Relaxed structures: In2SbBi

Biaxial strain was applied to In2SbBi in the (110) plane. Positive strain is tensile. The atoms and the rest of the lattice relaxed, so that the only stress is the imposed one.

In2SbBi (P4mm), relaxed in PBE+D3(BJ) (VASP):
{"group": "P4mm", "cell": {"a": 4.882, "c": 4.78}, "sites": [["Bi", "1a", 0, 0, 0.5987], ["In", "2c", 0, 0.5, 0.0046], ["Sb", "1b", 0.5, 0.5, 0.3921]]}

In2SbBi (P4mm), -2.4% biaxial strain in the (110) plane, relaxed in PBE+D3(BJ) (VASP):
{"group": "Cmm2", "cell": {"a": 6.739, "b": 7.088, "c": 4.666}, "sites": [["Bi", "2a", 0, 0, 0.5921], ["In", "4c", 0.25, 0.25, 0.0046], ["Sb", "2b", 0, 0.5, 0.3987]]}

In2SbBi (P4mm), -1.2% biaxial strain in the (110) plane, relaxed in PBE+D3(BJ) (VASP):
{"group": "Cmm2", "cell": {"a": 6.822, "b": 6.98, "c": 4.723}, "sites": [["Bi", "2a", 0, 0, 0.5952], ["In", "4c", 0.25, 0.25, 0.0046], ["Sb", "2b", 0, 0.5, 0.3956]]}

In2SbBi (P4mm), +1.2% biaxial strain in the (110) plane, relaxed in PBE+D3(BJ) (VASP):
{"group": "Cmm2", "cell": {"a": 6.843, "b": 6.987, "c": 4.838}, "sites": [["Bi", "2a", 0, 0, 0.3967], ["In", "4c", 0.25, 0.25, 0.9954], ["Sb", "2b", 0, 0.5, 0.6125]]}

In2SbBi (P4mm), +2.4% biaxial strain in the (110) plane, relaxed in PBE+D3(BJ) (VASP):
{"group": "Cmm2", "cell": {"a": 6.776, "b": 7.07, "c": 4.895}, "sites": [["Bi", "2a", 0, 0, 0.3913], ["In", "4c", 0.25, 0.25, 0.9953], ["Sb", "2b", 0, 0.5, 0.6181]]}

In2SbBi (P4mm), +2.4% biaxial strain in the (110) plane, other dimensions held, relaxed in PBE+D3(BJ) (VASP):
{"group": "Cmm2", "cell": {"a": 6.905, "b": 7.07, "c": 4.895}, "sites": [["Bi", "2a", 0, 0, 0.3902], ["In", "4c", 0.25, 0.25, 0.9953], ["Sb", "2b", 0, 0.5, 0.6192]]}
